Relaxed structures from a DFT study of La on Al's site in MgAl2O4 (Fd-3m)

They can include metastable forms and reference structures, such as a clean host or a free molecule. Learned potentials proposed many of the starting structures, and made any amorphous part.

A periodic cell (Al51LaMg26O104), relaxed in r2SCAN:
182
Lattice="12.1271 4.0424 0 4.0424 0 12.1271 0 -12.1271 4.0424" pbc="T T T"
Mg 9.079 1.008 1.016
O 4.154 0.026 1.826
O 1.909 -2.113 1.927
O 9.983 -2.125 1.912
O 12.23 0.144 1.94
Al 2.022 -4.022 2.035
Al 8.083 -2.017 2.019
Al 6.06 -0.007 2.014
Al 12.119 2.035 2.043
O 3.937 -4.138 2.135
O 6.181 -1.914 2.132
O 7.967 -0.105 2.138
O 10.192 2.124 2.136
Mg 7.085 -5.039 3.038
Mg 3.032 -0.987 3.04
Mg 11.101 -0.995 3.021
O 6.19 -8.209 3.937
O 11.988 -5.955 3.895
O 3.925 -5.938 3.93
O 10.186 -4.15 3.891
O 2.134 -4.145 3.942
O 7.973 -1.913 3.931
O 6.173 -0.12 3.926
O 11.975 2.112 3.948
Al 8.093 -8.091 4.042
Al 2.011 -6.06 4.025
Al 10.094 -6.066 4.025
Al 4.043 -4.03 4.041
Al 12.075 -4.022 3.977
Al 6.066 -2.023 4.04
Al 10.079 2.003 4.044
O 4.156 -10.302 4.069
O 1.827 -7.971 4.061
O 9.998 -7.979 4.146
O 8.189 -6.179 4.148
O 12.23 -2.097 4.134
Al 8.077 -0.01 4.051
O 5.953 -3.932 4.154
O 4.153 -2.121 4.151
O 1.817 0.028 4.162
O 9.98 0.101 4.156
O 8.183 1.895 4.171
Mg 0.927 -11.199 4.972
Mg 5.061 -7.067 4.997
Mg 9.113 -3.019 5.037
Mg 13.133 1.02 5.046
Mg 5.06 0.956 5.066
O 3.799 -8.328 5.818
Al 3.95 -10.232 5.937
Al 1.896 -8.174 5.933
O 8.2 -7.967 5.944
O 10.002 -6.174 5.937
O 4.164 -3.921 5.947
O 12.155 -3.927 5.858
O 5.956 -2.12 5.947
O 5.908 -10.205 5.969
O 1.924 -6.217 5.955
Al 12.123 -2.017 6.043
O 8.184 0.107 5.96
O 9.993 1.898 5.96
O 2.034 -10.091 6.078
Al 10.095 -8.089 6.064
Al 8.098 -6.053 6.057
O 7.989 -4.145 6.132
Al 6.078 -4.031 6.062
Al 4.042 -2.021 6.064
Al 10.106 0 6.063
Al 8.089 2.017 6.084
Al 14.132 4.032 6.065
O 11.982 -8.209 6.189
O 6.165 -5.963 6.214
O 2.128 -1.922 6.18
O 10.219 -1.898 6.167
O 3.92 -0.12 6.18
O 12.028 -0.106 6.166
Mg 7.129 -9.102 7.07
Mg 11.133 -5.057 7.063
Mg 3.025 -5 7.062
Mg 7.079 -1.02 7.08
O 3.796 -10.355 7.843
O 1.774 -8.328 7.838
Al 1.891 -10.231 7.996
O 10.167 -8.22 7.986
O 8.063 -5.871 7.963
O 6.266 -4.07 7.965
O 3.931 -1.921 7.976
O 12.028 -1.895 7.956
O 10.231 -0.101 7.971
La 4.044 -8.088 8.088
Al 12.059 -8.13 8.118
Al 8.152 -3.996 8.051
Al 10.133 -2.003 8.083
Al 4.041 -0.011 8.086
Al 12.135 0.009 8.076
Al 14.146 2.024 8.087
O 12.147 -6.255 8.205
Al 6.193 -5.938 8.172
O 10.044 -3.907 8.184
O 8.236 -2.112 8.178
O 5.95 0.103 8.184
O 14.039 0.119 8.201
O 12.238 1.913 8.196
O 6.313 -7.84 8.332
O 4.288 -5.818 8.326
Mg 9.077 -7.07 9.106
Mg 5.052 -3.054 9.087
Mg 13.083 -3.025 9.099
Mg 9.11 0.995 9.106
O 12.222 -7.981 10.037
O 14.047 -6.162 9.955
O 8.229 -3.918 9.98
O 10.02 -2.124 9.991
O 4.147 0.095 9.992
O 12.246 0.104 9.989
O 14.03 1.915 9.995
O 6.051 -6.077 10.092
Al 12.113 -6.073 10.111
Al 10.116 -4.038 10.105
Al 8.093 -2.034 10.084
Al 6.061 -0.02 10.092
Al 14.152 0.008 10.112
Al 12.129 2.016 10.107
O 6.16 -9.952 10.213
Al 6.19 -7.993 10.238
O 10.208 -5.953 10.232
Al 4.134 -5.938 10.231
O 12.012 -4.16 10.225
O 6.175 -1.929 10.2
O 14.304 -1.922 10.201
O 7.981 -0.143 10.187
O 10.229 2.125 10.215
O 8.057 -8.199 10.312
O 3.93 -4.069 10.3
O 4.286 -7.84 10.356
Mg 11.099 -9.108 11.133
Mg 11.133 -1.009 11.111
Mg 15.151 3.021 11.108
Mg 3.023 -9.103 11.174
Mg 7.158 -4.971 11.197
O 7.981 -10.03 12.035
O 14.257 -8.194 12.015
O 12.022 -5.948 12.021
O 10.213 -4.148 12.023
O 7.984 -1.944 11.988
O 6.176 -0.139 11.988
O 14.226 -0.102 12.021
O 12.017 2.127 12.024
Al 6.073 -10.109 12.144
O 6.258 -8.198 12.109
Al 10.117 -6.061 12.144
O 3.928 -5.866 12.1
Al 12.118 -4.036 12.127
Al 6.064 -2.021 12.127
Al 14.148 -2.008 12.133
Al 8.106 -0.055 12.074
Al 10.107 2.008 12.121
O 4.159 -10.231 12.24
Al 8.137 -8.105 12.194
Al 4.021 -3.987 12.18
O 14.022 -3.918 12.232
O 12.238 -2.127 12.231
O 10.028 0.102 12.232
O 10.025 -7.977 12.279
O 8.223 -6.172 12.275
O 5.951 -3.904 12.266
O 4.144 -2.098 12.266
Mg 5.055 -7.067 13.129
Mg 13.126 -7.088 13.132
Mg 9.103 -3.022 13.146
O 5.95 -10.235 14.045
O 12.224 -3.926 14.028
Al 4.033 -10.115 14.135
O 8.225 -7.976 14.084
O 10.013 -6.168 14.062
Al 14.125 -4.045 14.126
O 3.901 -8.193 14.213
Al 10.129 -8.082 14.171
Al 8.094 -6.054 14.162
O 14.241 -5.959 14.235
O 12.03 -8.201 14.269
O 6.176 -5.935 14.251
Mg 7.07 -9.103 15.167

A periodic cell (Al51LaMg26O104, charge -1, atomic moments summing to 0.5 μB), relaxed in r2SCAN:
182
Lattice="12.1271 4.0424 0 4.0424 0 12.1271 0 -12.1271 4.0424" pbc="T T T"
Mg 9.067 1.013 1.023
O 4.157 0.003 1.795
O 1.912 -2.102 1.932
O 9.975 -2.127 1.911
O 12.23 0.156 1.946
Al 2.026 -4.013 2.039
Al 8.078 -2.014 2.022
Al 6.054 -0.001 2.014
O 3.941 -4.134 2.138
O 6.18 -1.911 2.137
O 7.961 -0.104 2.144
Al 12.119 2.04 2.051
O 10.186 2.121 2.139
Mg 7.086 -5.034 3.047
Mg 3.037 -0.96 3.049
Mg 11.09 -0.985 3.009
O 6.186 -8.206 3.941
O 11.974 -5.958 3.882
O 3.923 -5.937 3.932
O 10.178 -4.153 3.881
O 2.132 -4.139 3.934
O 7.966 -1.907 3.934
O 6.155 -0.107 3.934
O 4.16 -10.321 4.043
Al 8.088 -8.094 4.049
O 1.815 -7.963 4.043
Al 1.997 -6.057 4.016
Al 10.088 -6.069 4.021
Al 12.069 -4.019 3.966
Al 6.056 -2.012 4.047
Al 10.067 2 4.046
O 11.963 2.105 3.954
O 9.994 -7.984 4.147
O 8.188 -6.183 4.148
Al 4.039 -4.033 4.052
O 12.208 -2.096 4.108
Al 8.061 -0.002 4.06
O 5.949 -3.927 4.156
O 4.147 -2.123 4.154
O 1.783 0.006 4.166
O 9.971 0.101 4.154
O 8.178 1.896 4.18
Mg 0.9 -11.219 4.947
Mg 5.044 -7.073 5.019
Mg 9.117 -3.012 5.029
Mg 13.139 1.02 5.049
Mg 5.027 1.063 5.034
O 3.787 -8.369 5.783
O 12.14 -3.921 5.841
Al 3.915 -10.246 5.913
Al 1.893 -8.173 5.928
O 1.888 -6.2 5.914
O 10.001 -6.178 5.934
O 5.952 -2.123 5.947
O 5.907 -10.214 5.953
O 1.985 -10.093 6.023
O 8.191 -7.973 5.952
O 4.157 -3.93 5.96
Al 12.12 -2.014 6.025
O 8.193 0.102 5.968
O 9.994 1.894 5.964
Al 10.084 -8.093 6.069
Al 8.095 -6.052 6.06
O 7.998 -4.14 6.121
Al 6.078 -4.034 6.066
Al 4.042 -2.018 6.063
Al 10.107 0 6.064
Al 8.095 2.015 6.105
Al 14.132 4.036 6.06
O 11.969 -8.212 6.193
O 6.173 -5.955 6.213
O 2.131 -1.917 6.18
O 10.22 -1.894 6.164
O 3.927 -0.109 6.166
O 12.023 -0.102 6.16
Mg 7.093 -9.097 7.097
Mg 3.056 -5.09 7.09
Mg 11.143 -5.058 7.056
Mg 7.072 -1.017 7.077
O 3.706 -10.423 7.758
O 1.736 -8.378 7.821
O 12.035 -1.896 7.949
Al 1.865 -10.247 7.96
O 10.153 -8.226 7.991
O 8.086 -5.853 7.959
O 6.294 -4.052 7.961
Al 8.166 -3.987 8.038
O 3.937 -1.917 7.973
O 10.242 -0.102 7.973
La 4.049 -8.098 8.09
Al 12.041 -8.14 8.131
Al 10.143 -2 8.081
Al 4.045 -0.007 8.073
Al 12.15 0.003 8.069
Al 14.156 2.016 8.08
O 12.12 -6.273 8.209
Al 6.212 -5.926 8.205
O 10.055 -3.901 8.178
O 8.246 -2.105 8.171
O 5.953 0.097 8.195
O 14.056 0.109 8.194
O 12.246 1.908 8.193
O 6.353 -7.788 8.349
O 4.362 -5.768 8.397
Mg 9.064 -7.068 9.111
Mg 5.047 -3.076 9.078
Mg 13.116 -3.033 9.075
Mg 9.124 0.984 9.119
O 12.211 -7.986 10.049
O 14.035 -6.17 9.954
O 8.24 -3.914 9.975
O 10.024 -2.121 9.987
O 4.141 0.093 9.99
O 12.251 0.105 9.983
O 14.031 1.912 9.99
O 6.092 -6.072 10.14
Al 12.114 -6.075 10.109
Al 10.125 -4.035 10.1
Al 8.092 -2.039 10.075
Al 6.056 -0.03 10.089
Al 14.157 0.003 10.113
Al 12.133 2.015 10.105
Al 6.191 -7.999 10.24
Al 4.165 -5.928 10.249
O 10.207 -5.949 10.235
O 12.017 -4.154 10.218
O 6.172 -1.94 10.195
O 14.303 -1.912 10.213
O 7.98 -0.156 10.179
O 10.237 2.128 10.215
O 6.207 -9.973 10.267
O 8.072 -8.204 10.33
O 3.928 -4.049 10.325
O 4.297 -7.799 10.389
Mg 3.042 -9.099 11.148
Mg 11.094 -9.114 11.142
Mg 11.145 -1.014 11.103
Mg 15.147 3.017 11.105
Mg 7.181 -4.952 11.219
O 14.261 -8.198 12.013
O 12.021 -5.942 12.022
O 10.216 -4.141 12.022
O 7.984 -1.956 11.978
O 6.174 -0.148 11.979
O 14.217 -0.093 12.032
O 12.018 2.128 12.019
O 8.008 -10.028 12.066
O 6.27 -8.204 12.127
Al 10.122 -6.057 12.149
O 3.924 -5.848 12.123
Al 12.123 -4.033 12.12
Al 6.064 -2.022 12.127
Al 14.149 -2.004 12.131
Al 8.113 -0.067 12.06
Al 10.106 2.004 12.122
O 4.162 -10.231 12.239
Al 6.089 -10.112 12.156
Al 8.142 -8.106 12.204
Al 4.014 -3.977 12.191
O 14.026 -3.921 12.227
O 12.237 -2.128 12.234
O 10.038 0.093 12.22
O 10.033 -7.972 12.289
O 8.235 -6.167 12.287
O 5.952 -3.895 12.275
O 4.142 -2.088 12.274
Mg 5.057 -7.066 13.12
Mg 13.125 -7.091 13.122
Mg 9.106 -3.016 13.15
O 12.221 -3.925 14.026
O 5.948 -10.24 14.052
Al 4.028 -10.117 14.127
O 8.231 -7.971 14.094
O 10.02 -6.163 14.069
Al 14.122 -4.048 14.117
O 3.895 -8.196 14.203
Al 10.132 -8.077 14.178
Al 8.098 -6.051 14.169
O 14.233 -5.962 14.228
O 6.177 -5.929 14.246
O 12.033 -8.201 14.27
Mg 7.069 -9.102 15.174

A periodic cell (Al51LaMg26O104, charge +1, atomic moments summing to 0.9 μB), relaxed in r2SCAN:
182
Lattice="12.1271 4.0424 0 4.0424 0 12.1271 0 -12.1271 4.0424" pbc="T T T"
Mg 9.087 1.004 1.012
O 4.148 0.033 1.843
O 1.905 -2.121 1.922
O 9.986 -2.125 1.913
O 12.23 0.136 1.937
Al 2.023 -4.026 2.035
Al 8.083 -2.016 2.019
Al 6.062 -0.011 2.017
Al 12.118 2.031 2.04
O 3.937 -4.14 2.136
O 6.18 -1.914 2.131
O 7.967 -0.102 2.136
O 10.195 2.123 2.135
Mg 7.086 -5.039 3.033
Mg 3.03 -1.013 3.037
Mg 11.104 -1 3.028
O 6.187 -8.212 3.937
O 11.99 -5.954 3.901
O 3.926 -5.942 3.932
O 10.187 -4.151 3.899
O 2.134 -4.148 3.946
O 7.973 -1.913 3.93
O 6.173 -0.118 3.925
O 11.982 2.114 3.945
Al 8.093 -8.093 4.041
Al 2.016 -6.059 4.026
Al 10.091 -6.068 4.026
Al 4.045 -4.033 4.041
Al 12.073 -4.028 3.981
Al 6.067 -2.026 4.04
Al 10.084 2.002 4.043
O 4.15 -10.287 4.077
O 1.842 -7.977 4.069
O 9.996 -7.979 4.147
O 12.235 -2.109 4.141
Al 8.08 -0.011 4.05
O 8.184 -6.18 4.15
O 5.956 -3.937 4.157
O 4.156 -2.126 4.153
O 1.835 0.034 4.154
O 9.982 0.101 4.157
O 8.186 1.897 4.171
Mg 0.931 -11.195 4.975
Mg 5.078 -7.054 4.99
Mg 9.105 -3.022 5.04
Mg 13.132 1.019 5.047
Mg 5.075 0.949 5.079
O 3.807 -8.321 5.848
Al 3.955 -10.239 5.931
Al 1.888 -8.171 5.926
O 8.197 -7.968 5.946
O 9.997 -6.178 5.938
O 12.161 -3.934 5.875
O 5.956 -2.121 5.949
O 5.898 -10.203 5.972
O 1.927 -6.228 5.96
O 4.166 -3.924 5.95
Al 12.118 -2.016 6.047
O 8.183 0.11 5.96
O 9.996 1.901 5.959
O 2.043 -10.082 6.086
Al 10.096 -8.091 6.061
Al 8.098 -6.058 6.056
O 7.984 -4.151 6.146
Al 6.076 -4.028 6.062
Al 4.042 -2.021 6.063
Al 10.106 0 6.063
Al 8.094 2.015 6.08
Al 14.136 4.029 6.065
O 11.987 -8.208 6.188
O 6.162 -5.967 6.227
O 2.128 -1.921 6.178
O 10.217 -1.901 6.167
O 3.919 -0.118 6.177
O 12.029 -0.11 6.166
Mg 3.011 -4.991 7.048
Mg 7.136 -9.118 7.056
Mg 11.112 -5.059 7.061
Mg 7.081 -1.019 7.08
O 3.804 -10.324 7.849
O 1.802 -8.321 7.846
Al 1.884 -10.239 7.998
O 10.175 -8.218 7.982
O 8.057 -5.886 7.972
O 6.251 -4.076 7.973
O 3.929 -1.916 7.974
O 12.026 -1.897 7.957
O 10.229 -0.101 7.969
La 4.041 -8.084 8.09
Al 12.063 -8.132 8.11
Al 8.15 -3.995 8.059
Al 10.128 -2.002 8.083
Al 4.04 -0.01 8.086
Al 12.132 0.01 8.076
Al 14.145 2.026 8.086
O 12.155 -6.241 8.197
Al 6.201 -5.93 8.171
O 10.037 -3.909 8.187
O 8.23 -2.113 8.182
O 5.95 0.106 8.181
O 14.039 0.118 8.202
O 12.239 1.912 8.196
O 6.284 -7.848 8.324
O 4.282 -5.844 8.32
Mg 9.099 -7.068 9.108
Mg 5.055 -3.029 9.09
Mg 13.075 -3.008 9.115
Mg 9.108 0.999 9.1
O 14.051 -6.16 9.942
O 12.228 -7.976 10.023
O 8.225 -3.918 9.981
O 10.018 -2.123 9.991
O 4.147 0.097 9.992
O 12.246 0.102 9.99
O 14.031 1.914 9.995
O 6.043 -6.086 10.084
Al 12.114 -6.069 10.113
Al 10.116 -4.036 10.108
Al 8.094 -2.029 10.088
Al 6.061 -0.016 10.092
Al 14.15 0.012 10.109
Al 12.129 2.016 10.107
O 6.158 -9.941 10.209
Al 6.198 -7.997 10.245
Al 4.132 -5.928 10.24
O 10.215 -5.95 10.231
O 12.015 -4.159 10.223
O 6.18 -1.922 10.205
O 14.316 -1.924 10.198
O 7.982 -0.135 10.19
O 10.226 2.124 10.215
O 8.052 -8.193 10.296
O 4.28 -7.847 10.329
O 3.937 -4.074 10.285
Mg 11.107 -9.106 11.128
Mg 11.125 -1.004 11.115
Mg 15.15 3.024 11.109
Mg 3.007 -9.117 11.182
Mg 7.155 -4.974 11.195
O 7.977 -10.019 12.029
O 14.256 -8.19 12.012
O 12.028 -5.948 12.019
O 10.215 -4.148 12.022
O 7.983 -1.94 11.993
O 6.179 -0.134 11.992
O 14.239 -0.107 12.016
O 12.015 2.124 12.026
Al 6.069 -10.111 12.144
O 6.244 -8.193 12.102
Al 10.12 -6.06 12.144
O 3.935 -5.881 12.094
Al 12.118 -4.034 12.128
Al 6.064 -2.021 12.127
Al 14.146 -2.01 12.137
Al 8.101 -0.053 12.075
Al 10.109 2.01 12.118
O 4.159 -10.228 12.238
Al 8.14 -8.1 12.19
Al 4.026 -3.988 12.18
O 14.025 -3.916 12.233
O 12.239 -2.124 12.228
O 10.016 0.107 12.238
O 10.026 -7.977 12.271
O 8.222 -6.174 12.269
O 5.949 -3.908 12.262
O 4.145 -2.102 12.261
Mg 5.057 -7.065 13.148
Mg 13.125 -7.088 13.137
Mg 9.104 -3.025 13.146
O 5.948 -10.233 14.041
O 12.227 -3.924 14.027
Al 4.031 -10.116 14.138
O 8.224 -7.976 14.076
O 10.012 -6.17 14.059
Al 14.125 -4.044 14.13
O 3.904 -8.195 14.221
Al 10.129 -8.084 14.167
Al 8.096 -6.054 14.16
O 14.242 -5.958 14.238
O 12.028 -8.204 14.269
O 6.179 -5.937 14.256
Mg 7.07 -9.105 15.149

A periodic cell (Al23LaMg12O48, charge +1, net moment 1 μB), relaxed in HSE06:
84
Lattice="-8.0847 -4.0424 4.0424 -4.0424 4.0424 8.0847 -4.0424 8.0847 -4.0424" pbc="T T T"
O -5.901 6.147 -1.94
Al -3.966 6.182 -1.892
O -9.926 3.978 -0.133
Al -8.026 4.039 -0.061
O -5.989 7.946 -0.115
Al -2.027 2.022 0.001
O -7.955 5.907 0.027
Al -6.063 6.06 -0.003
O -4.171 6.214 -0.03
O -3.925 1.9 0.116
O -6.138 4.174 0.11
Mg -11.179 4.976 0.944
Mg -7.064 1.008 1.015
Mg -7.062 9.117 0.951
O -7.954 4.1 1.839
O -8.307 7.849 1.827
O -3.93 0.096 1.908
O -2.141 1.903 1.912
Al -8.158 5.942 1.889
O -6.223 5.971 1.934
Al -2.03 -0.004 2.017
O -10.142 1.984 1.982
Al -4.041 2.017 2.019
Al -6.053 4.039 2.02
Al -9.989 0.077 2.132
O -5.941 2.132 2.124
O -4.152 3.939 2.129
O -10.069 6.094 2.054
O -8.145 -0.108 2.17
O -12.256 3.98 2.198
Mg -5.06 -1.015 3.02
Mg -4.995 7.045 3.018
Mg -9.032 3.102 3.092
O -8.316 5.851 3.807
O -10.306 7.848 3.816
O -8.217 -1.936 3.905
O -4.157 2.135 3.921
O -5.944 3.92 3.931
O -9.952 -0.108 3.977
Al -8.083 -0.004 4.04
Al -6.056 2.014 4.035
Al -4.034 4.039 4.032
Al -10.237 5.94 3.964
La -8.092 8.073 4.042
O -6.213 0.101 4.103
Al -12.186 4.039 4.1
O -7.95 1.93 4.173
O -10.286 4.099 4.169
O -12.099 5.906 4.169
O -5.871 8.314 4.263
O -7.852 10.306 4.272
Mg -11.108 1.007 5.059
Mg -7.052 4.991 5.07
Mg -11.177 9.119 5.062
Al -6.175 -0.083 5.949
O -8.021 0.101 5.909
O -3.933 4.157 5.943
O -10.189 5.973 5.899
O -6.146 1.856 5.978
O -12.014 4.174 5.987
Al -8.088 2.013 6.067
Al -10.104 4.04 6.07
Al -12.126 6.061 6.061
O -5.98 6.223 6.143
O -12.24 7.946 6.136
O -9.999 2.133 6.182
O -8.193 3.92 6.179
O -14.063 6.149 6.221
O -7.859 8.316 6.262
Mg -9.103 -1.014 7.063
Mg -5.072 3.085 7.052
Mg -9.108 7.044 7.133
O -8.203 2.135 7.966
O -9.995 3.939 7.97
O -12.155 6.214 7.953
Al -10.106 2.018 8.082
Al -8.091 4.039 8.089
O -10.216 0.097 8.193
O -12.008 1.901 8.197
O -6.18 4.158 8.19
Al -14.018 6.178 8.155
O -10.211 1.903 9.982
Al -10.107 -0.004 10.093
Al -12.122 2.022 10.096

A periodic cell (Al23LaMg12O48), relaxed in HSE06:
84
Lattice="-8.0847 -4.0424 4.0424 -4.0424 4.0424 8.0847 -4.0424 8.0847 -4.0424" pbc="T T T"
Al -6.07 8.079 -2.018
O -5.909 6.151 -1.939
Al -3.96 6.173 -1.901
O -3.803 4.283 -1.785
O -9.908 3.983 -0.14
Al -8.017 4.041 -0.067
O -5.997 7.95 -0.112
Al -2.022 2.023 0.001
O -7.947 5.899 0.021
Al -6.062 6.063 -0.001
O -4.177 6.228 -0.023
O -3.925 1.9 0.12
O -6.126 4.176 0.11
Mg -11.182 4.942 0.942
Mg -7.084 1.011 1.015
Mg -7.079 9.105 0.961
O -7.944 4.098 1.822
O -8.318 7.843 1.792
O -3.933 0.099 1.913
O -2.139 1.906 1.916
Al -8.162 5.95 1.898
O -6.215 5.974 1.937
O -10.125 2.004 1.998
Al -4.04 2.019 2.02
Al -6.053 4.045 2.015
O -10.081 6.079 2.043
Al -9.999 0.089 2.125
O -5.941 2.133 2.123
O -4.147 3.941 2.126
O -8.14 -0.113 2.185
O -12.264 3.983 2.216
Mg -5.057 -1.014 3.04
Mg -4.999 7.062 3.037
Mg -9.024 3.142 3.099
O -8.324 5.807 3.8
O -10.334 7.843 3.805
O -8.214 -1.951 3.91
O -4.155 2.138 3.919
O -5.938 3.923 3.928
O -9.938 -0.113 3.984
Al -8.081 -0.002 4.042
Al -6.058 2.017 4.038
Al -4.03 4.04 4.031
Al -10.226 5.95 3.961
La -8.076 8.076 4.05
O -6.224 0.11 4.1
Al -12.191 4.041 4.107
O -7.951 1.947 4.172
O -10.302 4.098 4.18
O -12.103 5.899 4.177
O -7.842 10.347 4.281
Mg -11.109 1.011 5.04
Mg -11.164 9.105 5.045
Mg -7.065 4.994 5.058
O -8.023 0.11 5.899
O -3.929 4.158 5.939
O -10.186 5.974 5.909
Al -6.163 -0.088 5.961
O -6.147 1.871 5.976
O -12.014 4.176 5.998
Al -8.085 2.016 6.066
Al -10.109 4.045 6.071
Al -12.125 6.063 6.062
O -5.976 6.212 6.147
O -12.236 7.95 6.126
Al -14.142 8.079 6.054
O -10.001 2.133 6.182
O -8.195 3.923 6.185
O -14.062 6.151 6.214
Mg -9.083 -1.013 7.067
Mg -5.055 3.082 7.069
Mg -9.087 7.062 7.125
O -12.147 6.227 7.946
O -8.204 2.139 7.968
O -9.998 3.941 7.976
Al -10.104 2.02 8.083
Al -8.092 4.041 8.093
O -10.21 0.099 8.19
O -12.004 1.9 8.199
O -6.184 4.158 8.195
Al -14.026 6.173 8.162
O -13.911 4.283 8.321
O -10.208 1.906 9.984
Al -12.123 2.022 10.101

A periodic cell (Al23LaMg12O48, charge -1, net moment 1 μB), relaxed in HSE06:
84
Lattice="-8.0847 -4.0424 4.0424 -4.0424 4.0424 8.0847 -4.0424 8.0847 -4.0424" pbc="T T T"
Al -6.073 8.072 -2.007
O -5.912 6.159 -1.931
Al -3.933 6.189 -1.879
O -3.785 4.33 -1.76
O -9.874 3.997 -0.154
Al -7.992 4.04 -0.092
O -6.019 7.953 -0.097
Al -2.004 2.009 0.005
O -7.937 5.888 -0.002
Al -6.062 6.061 -0.002
O -4.188 6.235 -0.001
O -3.916 1.898 0.12
O -6.103 4.17 0.093
Mg -11.199 4.884 0.924
Mg -7.09 1.013 1.017
Mg -7.107 9.103 0.991
O -7.93 4.082 1.787
O -8.337 7.796 1.76
O -3.937 0.1 1.912
O -2.14 1.901 1.92
Al -8.19 5.934 1.876
O -6.212 5.965 1.926
O -10.083 2.015 2.041
Al -4.04 2.02 2.02
Al -6.05 4.052 2.005
O -10.126 6.068 1.998
Al -9.995 0.084 2.129
O -5.939 2.139 2.121
O -4.143 3.941 2.129
O -8.127 -0.125 2.19
O -12.277 3.997 2.25
Mg -5.059 -1.014 3.049
Mg -9.007 3.2 3.117
Mg -5.035 7.062 3.068
O -8.403 5.742 3.721
O -10.364 7.795 3.787
O -8.195 -1.954 3.929
O -4.163 2.143 3.921
O -5.951 3.941 3.923
Al -10.248 5.934 3.933
O -9.934 -0.125 3.996
Al -8.082 -0.001 4.042
Al -6.074 2.032 4.037
Al -4.041 4.042 4.042
La -8.082 8.072 4.042
O -6.229 0.124 4.088
Al -12.216 4.04 4.132
O -7.967 1.953 4.157
O -10.336 4.083 4.194
O -12.126 5.888 4.187
O -7.768 10.411 4.355
Mg -11.107 1.013 5.034
Mg -7.092 5.089 5.031
Mg -11.132 9.103 5.016
O -8.036 0.124 5.894
O -6.183 1.892 5.941
O -10.197 5.965 5.912
Al -6.169 -0.088 5.955
Al -8.087 2.032 6.049
O -3.921 4.141 5.953
O -12.031 4.17 6.021
Al -10.119 4.052 6.073
Al -12.126 6.061 6.062
O -12.22 7.953 6.104
Al -14.131 8.072 6.051
O -10.003 2.139 6.184
O -8.2 3.941 6.172
O -14.055 6.159 6.212
O -5.933 6.188 6.19
Mg -9.075 -1.014 7.065
Mg -5.031 3.001 7.093
Mg -9.056 7.061 7.089
O -12.124 6.235 7.936
O -8.202 2.143 7.961
O -9.995 3.941 7.981
Al -10.103 2.02 8.084
Al -8.081 4.042 8.083
O -10.212 0.1 8.186
O -12.004 1.898 8.207
O -6.171 4.141 8.203
Al -14.003 6.189 8.19
O -13.884 4.331 8.339
O -10.204 1.901 9.983
Al -12.119 2.009 10.12

A periodic cell (Al23LaMg12O48, charge +1, net moment 1 μB), relaxed in HSE06:
84
Lattice="-8.0847 -4.0424 4.0424 -4.0424 4.0424 8.0847 -4.0424 8.0847 -4.0424" pbc="T T T"
O -5.9 6.158 -1.933
Al -3.967 6.18 -1.894
O -9.917 4.005 -0.139
Al -8.022 4.042 -0.058
O -5.983 7.957 -0.11
Al -2.023 2.019 0.008
O -7.947 5.903 0.02
Al -6.06 6.062 -0.001
O -4.173 6.222 -0.021
O -3.921 1.9 0.122
O -6.137 4.168 0.107
Mg -11.182 4.977 0.948
Mg -7.062 1.012 1.017
Mg -7.074 9.114 0.951
O -7.955 4.097 1.83
O -8.308 7.846 1.801
O -3.925 0.097 1.91
O -2.136 1.905 1.916
Al -8.153 5.947 1.893
O -6.22 5.966 1.93
Al -2.023 0.002 2.024
O -10.136 1.981 1.977
Al -4.039 2.019 2.02
Al -6.056 4.038 2.015
O -5.941 2.135 2.123
O -4.153 3.942 2.129
O -10.07 6.1 2.062
O -8.174 -0.1 2.153
Al -10.024 0.08 2.177
O -12.251 3.987 2.21
Mg -5.051 -1.016 3.023
Mg -4.982 7.022 2.988
Mg -9.024 3.104 3.091
O -8.317 5.835 3.808
O -10.278 7.864 3.832
O -8.212 -1.93 3.901
O -4.157 2.139 3.917
O -5.945 3.922 3.929
O -9.939 -0.109 4.009
Al -8.082 -0.002 4.041
Al -6.055 2.021 4.031
Al -4.036 4.04 4.031
Al -10.199 5.9 3.969
La -8.086 8.078 4.034
O -6.224 0.106 4.074
Al -12.183 4.04 4.098
O -7.95 1.927 4.181
O -10.288 4.077 4.179
O -12.068 5.923 4.169
O -5.89 8.303 4.25
O -7.847 10.329 4.275
Mg -11.112 1.013 5.059
Mg -7.061 4.993 5.066
Mg -11.182 9.145 5.095
Al -6.136 -0.083 5.905
O -7.988 0.097 5.93
O -3.933 4.166 5.938
O -10.181 5.967 5.905
O -6.133 1.855 5.973
O -12.015 4.182 5.989
Al -8.076 2.013 6.074
Al -10.099 4.035 6.077
Al -12.124 6.062 6.062
O -12.233 7.941 6.136
O -9.993 2.128 6.188
O -8.187 3.916 6.186
O -14.068 6.156 6.219
O -5.988 6.227 6.15
O -7.855 8.321 6.278
Mg -9.101 -1.015 7.065
Mg -5.059 3.087 7.058
Mg -9.089 7.053 7.13
O -8.197 2.134 7.971
O -9.992 3.939 7.975
O -12.179 6.201 7.955
Al -10.103 2.02 8.083
Al -8.085 4.042 8.093
O -10.214 0.1 8.193
O -12.009 1.905 8.196
O -6.176 4.16 8.195
Al -14.048 6.224 8.155
O -10.212 1.911 9.978
Al -10.107 0.004 10.09
Al -12.129 2.026 10.092
